Orthorhombic ZnCuSi2 from first principles

ZnCuSi2 was built from CoCuSi2 (Pmn21; itself made from PtSi by substitution) by replacing Co by Zn.

PBEsol: plane-wave DFT (GPAW), gave the structure
PET-OMat-S: machine-learned potential, relaxed for itself

Computing times, on virtual CPUs of a shared server
Method | k-points | One run
PBEsol (GPAW) | 12×8×7 | 2.9 min on 6 CPUs
rSCAN (VASP) | 12×8×7 | not given
PET-OMat-S | n/a | under 1 s on 1 CPU
One run is the wall time to compute the 8-atom cell from scratch, at fixed geometry with those k-points, plus any analysis of its bands, orbitals and charges, which differs between methods.

A machine-learned potential finds that this structure, once disturbed, distorts and gains at least 90 meV per atom. The density of states is a broadened average over interpolated bands, and can be 20% or more from the value at the Fermi level itself.

The crystal is orthorhombic, Pmn21 (No. 31), with a = 3.555 Å, b = 5.472 Å, c = 6.015 Å. Its sites are Si 2a (0, 0.875, 0.435), 2a (0, 0.406, 0.055); Zn 2a (0, 0.781, 0.842); Cu 2a (0, 0.237, 0.668).

Property | Method and value
Formation energy (eV/atom) | PBEsol gives 0.183, PET-OMat-S gives 0.216
Volume per atom (Å³) | PBEsol gives 14.63, PET-OMat-S gives 15.15
Density of states at E_F (states/eV per atom) | PBEsol gives 0.37

It has no band gap in PBEsol.

At 0 K, PET-OMat-S finds it unstable against strain. In PBEsol it is unstable against its elements.